Crystal record: SnAsS3 (C2/m)

SnAsS3 was derived from SiAsS3 (C2/m) by replacing Si by Sn.

How was it computed?
We optimised the atoms and lattice with plane-wave r2SCAN+rVV10 in VASP, keeping the symmetry. We then ran G0W0@PBE (VASP) on the result. For comparison we relaxed it with rev-vdW-DF2 (VASP).

Computing times, on virtual CPUs of a shared Intel Xeon server
Method | k-points | One run
r2SCAN+rVV10 (VASP) | 7×7×3 | 4.8 min on 4 CPUs
rev-vdW-DF2 (VASP) | 7×7×3 | 3.5 min on 2 CPUs
TPSS (VASP) | 7×7×3 | 5.2 min on 1 CPU
TASK (VASP) | 7×7×3 | 34 min on 1 CPU
B3PW91 (VASP) | 4×4×2 | 4.9 min on 16 CPUs
HSE06 (VASP) | 4×4×2 | 6.3 min on 16 CPUs
G0W0@PBE (VASP) | 4×4×2 | 74 min on 16 CPUs
evGW0@r2SCAN (VASP) | 4×4×2 | 32 min on 16 CPUs
One run is the wall time to compute the 10-atom cell from scratch, at fixed geometry with those k-points, plus any analysis of its bands, orbitals and charges, which differs between methods.

A machine-learned potential finds that this structure, once disturbed, distorts and gains at least 57 meV per atom. The G0W0@PBE k-mesh misses a band edge, which was reached by a step of 0.18 eV along the r2SCAN+rVV10 bands. The formation energy's elemental references include the S8 molecule. Optical values are for the mean permittivity over polarisations, from direct transitions, broadened by 0.1 eV or more, and lack excitons, local fields and phonons. They have a k-mesh of their own (10×10×4), which can leave them a few per cent off. For G0W0@PBE they come from the transitions of r2SCAN+rVV10, all moved by the difference between the direct gaps, which can jump by a few tenths of an eV where that gap changes its k-point or its bands. The onset of absorption is not the band gap. In tests on known crystals, it was typically 23% too low in PBEsol and 8% too low in r2SCAN.

Where are the atoms?
Monoclinic, C2/m (No. 12), with a = 13.984 Å, b = 3.707 Å, c = 9.642 Å, β = 102.8°
Sn 4i (0.1041, 0, 0.341)
S 4i (0.0670, 0, 0.783), 4i (0.1807, 0, 0.142), 4i (0.3634, 0, 0.496)
As 4i (0.4081, 0, 0.031)

What does the calculation predict?
Property | Method and value
Band gap (eV) | r2SCAN+rVV10 gives 1.33, G0W0@PBE gives 1.71, rev-vdW-DF2 gives 0.98
Formation energy (eV/atom) | r2SCAN+rVV10 gives −0.284, rev-vdW-DF2 gives −0.284
Volume per atom (Å³) | r2SCAN+rVV10 gives 24.37, rev-vdW-DF2 gives 24.26
Onset of strong absorption (10 per μm), in eV | r2SCAN+rVV10 gives 2.05, G0W0@PBE gives 2.42, rev-vdW-DF2 gives 1.69

In r2SCAN+rVV10 the gap is indirect; the valence edge is mainly S p; the conduction edge is mainly As p and S p. The self-consistent evGW0@r2SCAN in the program VASP gives a band gap of 1.88 eV. LDA in the program GPAW disagrees on the volume per atom, giving 22.28 Å³.